Relaxed structures: ZrNb11Mo20

A second Zr atom was put on Nb sites at different distances from the first, in Zr-doped Nb3Mo5. All runs used one cell of 32 atoms, in which the atoms and the lattice relaxed.

ZrNb11Mo20 (I4/mmm), relaxed in r2SCAN:
{"group": "I4/mmm", "cell": {"a": 9.07, "c": 12.824}, "sites": [["Mo", "4c", 0, 0.5, 0], ["Mo", "4e", 0, 0, 0.2508], ["Mo", "16n", 0, 0.2494, 0.3753], ["Mo", "16n", 0, 0.2528, 0.1264], ["Nb", "2b", 0, 0, 0.5], ["Nb", "4d", 0, 0.5, 0.25], ["Nb", "8f", 0.25, 0.25, 0.25], ["Nb", "8h", 0.2495, 0.2495, 0.5], ["Zr", "2a", 0, 0, 0]]}

ZrNb11Mo20 (I4/mmm), relaxed in PBEsol:
{"group": "I4/mmm", "cell": {"a": 9.002, "c": 12.727}, "sites": [["Mo", "4c", 0, 0.5, 0], ["Mo", "4e", 0, 0, 0.2508], ["Mo", "16n", 0, 0.2495, 0.3753], ["Mo", "16n", 0, 0.2525, 0.1263], ["Nb", "2b", 0, 0, 0.5], ["Nb", "4d", 0, 0.5, 0.25], ["Nb", "8f", 0.25, 0.25, 0.25], ["Nb", "8h", 0.2495, 0.2495, 0.5], ["Zr", "2a", 0, 0, 0]]}

ZrNb11Mo20 (I4/mmm), relaxed in r2SCAN+D3(BJ)-ATM:
{"group": "I4/mmm", "cell": {"a": 9.045, "c": 12.788}, "sites": [["Mo", "4c", 0, 0.5, 0], ["Mo", "4e", 0, 0, 0.2508], ["Mo", "16n", 0, 0.2494, 0.3753], ["Mo", "16n", 0, 0.2527, 0.1264], ["Nb", "2b", 0, 0, 0.5], ["Nb", "4d", 0, 0.5, 0.25], ["Nb", "8f", 0.25, 0.25, 0.25], ["Nb", "8h", 0.2495, 0.2495, 0.5], ["Zr", "2a", 0, 0, 0]]}

ZrNb5Mo10 (I-42m), close pair, relaxed in r2SCAN:
{"group": "I-42m", "cell": {"a": 9.086, "c": 12.85}, "sites": [["Mo", "8f", 0, 0.256, 0], ["Mo", "8g", 0, 0.2486, 0.5], ["Mo", "8i", 0.2492, 0.2492, 0.375], ["Mo", "16j", 0, 0.2521, 0.7483], ["Nb", "4e", 0, 0, 0.3755], ["Nb", "8h", 0, 0.5, 0.125], ["Nb", "8i", 0.2494, 0.2494, 0.625], ["Zr", "4e", 0, 0, 0.1253]]}

ZrNb5Mo10 (I-42m), close pair, relaxed in PBEsol:
{"group": "I-42m", "cell": {"a": 9.018, "c": 12.757}, "sites": [["Mo", "8f", 0, 0.2555, 0], ["Mo", "8g", 0, 0.2488, 0.5], ["Mo", "8i", 0.2492, 0.2492, 0.375], ["Mo", "16j", 0.0001, 0.252, 0.7485], ["Nb", "4e", 0, 0, 0.3755], ["Nb", "8h", 0, 0.5, 0.125], ["Nb", "8i", 0.2494, 0.2494, 0.625], ["Zr", "4e", 0, 0, 0.1253]]}

ZrNb5Mo10 (I-42m), close pair, relaxed in r2SCAN+D3(BJ)-ATM:
{"group": "I-42m", "cell": {"a": 9.061, "c": 12.816}, "sites": [["Mo", "8f", 0, 0.2558, 0], ["Mo", "8g", 0, 0.2486, 0.5], ["Mo", "8i", 0.2492, 0.2492, 0.375], ["Mo", "16j", 0.0001, 0.252, 0.7484], ["Nb", "4e", 0, 0, 0.3755], ["Nb", "8h", 0, 0.5, 0.125], ["Nb", "8i", 0.2494, 0.2494, 0.625], ["Zr", "4e", 0, 0, 0.1253]]}

ZrNb5Mo10 (Imma), middle pair, relaxed in r2SCAN:
{"group": "Imma", "cell": {"a": 9.083, "b": 12.856, "c": 9.084}, "sites": [["Mo", "4b", 0, 0, 0.5], ["Mo", "4e", 0, 0.25, 0.0015], ["Mo", "8h", 0, 0.122, 0.75], ["Mo", "8h", 0, 0.1257, 0.25], ["Mo", "16j", 0.25, 0.1239, 0.4965], ["Nb", "4a", 0, 0, 0], ["Nb", "4c", 0.25, 0.25, 0.25], ["Nb", "4e", 0, 0.25, 0.4988], ["Nb", "8g", 0.25, 0.0006, 0.25], ["Zr", "4d", 0.25, 0.25, 0.75]]}

ZrNb5Mo10 (Imma), middle pair, relaxed in PBEsol:
{"group": "Imma", "cell": {"a": 9.016, "b": 12.759, "c": 9.018}, "sites": [["Mo", "4b", 0, 0, 0.5], ["Mo", "4e", 0, 0.25, 0.0015], ["Mo", "8h", 0, 0.1223, 0.7501], ["Mo", "8h", 0, 0.1256, 0.2501], ["Mo", "16j", 0.25, 0.124, 0.4969], ["Nb", "4a", 0, 0, 0], ["Nb", "4c", 0.25, 0.25, 0.25], ["Nb", "4e", 0, 0.25, 0.4989], ["Nb", "8g", 0.25, 0.0006, 0.25], ["Zr", "4d", 0.25, 0.25, 0.75]]}

ZrNb5Mo10 (Imma), middle pair, relaxed in r2SCAN+D3(BJ)-ATM:
{"group": "Imma", "cell": {"a": 9.058, "b": 12.82, "c": 9.06}, "sites": [["Mo", "4b", 0, 0, 0.5], ["Mo", "4e", 0, 0.25, 0.9985], ["Mo", "8h", 0, 0.1221, 0.2499], ["Mo", "8h", 0, 0.1257, 0.7499], ["Mo", "16j", 0.25, 0.124, 0.5034], ["Nb", "4a", 0, 0, 0], ["Nb", "4d", 0.25, 0.25, 0.75], ["Nb", "4e", 0, 0.25, 0.5011], ["Nb", "8g", 0.25, 0.0006, 0.75], ["Zr", "4c", 0.25, 0.25, 0.25]]}

ZrNb5Mo10 (I41/amd), far pair, relaxed in r2SCAN:
{"group": "I4_1/amd", "origin": 2, "cell": {"a": 9.089, "c": 12.841}, "sites": [["Mo", "8c", 0, 0, 0], ["Mo", "8d", 0, 0, 0.5], ["Mo", "8e", 0, 0.25, 0.1258], ["Mo", "16h", 0, 0.0032, 0.2517], ["Nb", "4b", 0, 0.25, 0.375], ["Nb", "16g", 0.2494, 0.0006, 0.375], ["Zr", "4a", 0, 0.25, 0.875]]}

ZrNb5Mo10 (I41/amd), far pair, relaxed in PBEsol:
{"group": "I4_1/amd", "origin": 2, "cell": {"a": 9.02, "c": 12.748}, "sites": [["Mo", "8c", 0, 0, 0], ["Mo", "8d", 0, 0, 0.5], ["Mo", "8e", 0, 0.25, 0.1258], ["Mo", "16h", 0, 0.0029, 0.2515], ["Nb", "4b", 0, 0.25, 0.375], ["Nb", "16g", 0.2494, 0.0006, 0.375], ["Zr", "4a", 0, 0.25, 0.875]]}

ZrNb5Mo10 (I41/amd), far pair, relaxed in r2SCAN+D3(BJ)-ATM:
{"group": "I4_1/amd", "origin": 2, "cell": {"a": 9.063, "c": 12.807}, "sites": [["Mo", "8c", 0, 0, 0], ["Mo", "8d", 0, 0, 0.5], ["Mo", "8e", 0, 0.25, 0.1258], ["Mo", "16h", 0, 0.0031, 0.2516], ["Nb", "4b", 0, 0.25, 0.375], ["Nb", "16g", 0.2494, 0.0006, 0.375], ["Zr", "4a", 0, 0.25, 0.875]]}
